Relaxed structures: Ge3Si3N8

One point defect at a time was put into Ge3Si3N8: Ge-on-Si antisite; Ge vacancy (4-fold site). The perfect cell has 28 atoms. Its lattice was held, and the atoms relaxed.

Ge3Si3N8 (R-3m), relaxed in PBE (VASP):
{"group": "R-3m", "cell": {"a": 5.676, "c": 13.988}, "sites": [["Ge", "3b", 0, 0, 0.5], ["Ge", "6c", 0, 0, 0.1235], ["N", "6c", 0, 0, 0.2607], ["N", "18h", 0.0255, 0.5127, 0.2576], ["Si", "9e", 0, 0.5, 0]]}

A neutral Ge-on-Si antisite in Ge3Si3N8 (R-3m), 28-atom cell, relaxed in PBE (VASP):
{"group": "C2/m", "cell": {"a": 9.831, "b": 5.676, "c": 9.885, "beta": 109.36}, "sites": [["Ge", "2c", 0, 0, 0.5], ["Ge", "4i", 0.062, 0, 0.1843], ["Ge", "4i", 0.0638, 0.5, 0.6875], ["Ge", "4i", 0.2475, 0.5, 0.2488], ["N", "4i", 0.1308, 0.5, 0.8918], ["N", "4i", 0.1349, 0, 0.3888], ["N", "4i", 0.1396, 0.5, 0.3861], ["N", "4i", 0.1415, 0, 0.886], ["N", "8j", 0.1268, 0.2692, 0.1126], ["N", "8j", 0.1339, 0.2365, 0.6182], ["Si", "2b", 0, 0.5, 0], ["Si", "4e", 0.25, 0.25, 0], ["Si", "4f", 0.25, 0.25, 0.5]]}

A neutral Ge vacancy (4-fold site) in Ge3Si3N8 (R-3m), 28-atom cell, relaxed in PBE (VASP):
27
Lattice="-2.8379 -4.9154 0 -2.8379 4.9154 0 2.8379 1.6385 -9.3256" pbc="T T T"
N 0 3.277 -8.5
N 0 -1.526 -8.288
N -1.322 0.763 -8.288
N 1.322 0.763 -8.288
Ge -2.838 1.638 -7.563
Ge 0 0 -7.081
N -1.179 -0.681 -5.667
N 0 1.362 -5.667
N -2.838 1.638 -5.659
N -1.659 4.235 -5.667
Si -4.259 0.818 -4.629
Si -1.417 0.818 -4.629
Si -2.838 3.28 -4.629
N -1.318 -2.516 -3.606
N 0 0 -3.552
N -2.838 0.116 -3.606
N -1.519 2.4 -3.606
Ge -2.838 -1.638 -2.933
Ge -2.838 1.638 -2.318
Ge 0 0 -1.706
N -4.155 0.878 -1.087
N -1.521 0.878 -1.087
N -2.838 3.159 -1.087
N -2.838 -1.638 -1.022
Si -2.838 0.007 -0.004
Si -4.251 2.454 -0.004
Si -1.425 2.454 -0.004
